Relaxed structures from a DFT study of Ge (Fd-3m) with Sb on 1.56% of the Ge sites (6.8×10²⁰ cm⁻³); periodic array of neutral dopants, at the undoped r2SCAN lattice

They can include metastable forms, forms that only their symmetry keeps from distorting, and reference structures, such as a clean host or a free molecule. Many lattices were held, and may come from another functional.

A doped cell (63 Ge and 1 Sb atoms), relaxed in r2SCAN on the undoped crystal's lattice:
64
Lattice="11.353 0 0 0 11.353 0 0 0 11.353" pbc="T T T"
Ge 0.741 0.729 0.739
Ge 6.359 0.695 0.737
Ge 3.55 3.554 0.713
Ge 9.243 3.578 0.737
Ge 0.715 6.388 0.709
Ge 6.384 6.389 0.711
Ge 3.548 9.223 0.712
Ge 9.206 9.198 0.735
Ge 4.96 2.137 2.139
Ge 10.646 2.133 2.138
Ge 2.132 4.972 2.129
Ge 7.802 4.98 2.137
Ge 4.966 7.806 2.128
Ge 10.649 7.798 2.135
Ge 2.142 10.64 2.14
Ge 7.807 10.645 2.138
Ge 3.551 0.712 3.547
Ge 9.226 0.713 3.546
Ge 0.716 3.554 3.546
Ge 6.387 3.554 3.548
Ge 3.549 6.39 3.547
Ge 9.227 6.389 3.544
Ge 0.713 9.222 3.545
Ge 6.384 9.221 3.544
Ge 2.144 2.138 4.955
Ge 7.809 2.133 4.958
Ge 4.967 4.971 4.963
Ge 10.653 4.982 4.953
Ge 2.132 7.808 4.964
Ge 7.801 7.795 4.953
Ge 4.959 10.639 4.955
Ge 10.646 10.646 4.955
Ge 0.742 0.695 6.355
Ge 6.359 0.729 6.356
Ge 3.551 3.555 6.382
Ge 9.214 3.581 6.356
Ge 0.715 6.39 6.381
Ge 6.384 6.386 6.38
Ge 3.548 9.223 6.381
Ge 9.24 9.198 6.352
Ge 10.744 2.228 7.704
Ge 7.708 10.547 7.705
Ge 4.958 2.131 7.805
Ge 2.14 4.98 7.799
Ge 7.806 4.978 7.804
Ge 4.957 7.795 7.796
Ge 10.642 7.798 7.801
Ge 2.14 10.645 7.804
Ge 3.548 0.712 9.223
Sb 9.228 0.71 9.224
Ge 0.74 3.578 9.239
Ge 6.359 3.578 9.208
Ge 3.549 6.388 9.222
Ge 9.224 6.389 9.221
Ge 0.738 9.197 9.204
Ge 6.356 9.198 9.236
Ge 2.141 2.133 10.643
Ge 4.958 4.98 10.649
Ge 10.645 4.98 10.642
Ge 2.141 7.798 10.645
Ge 7.804 7.798 10.639
Ge 4.957 10.646 10.643
Ge 7.709 2.229 10.74
Ge 10.746 10.546 10.743
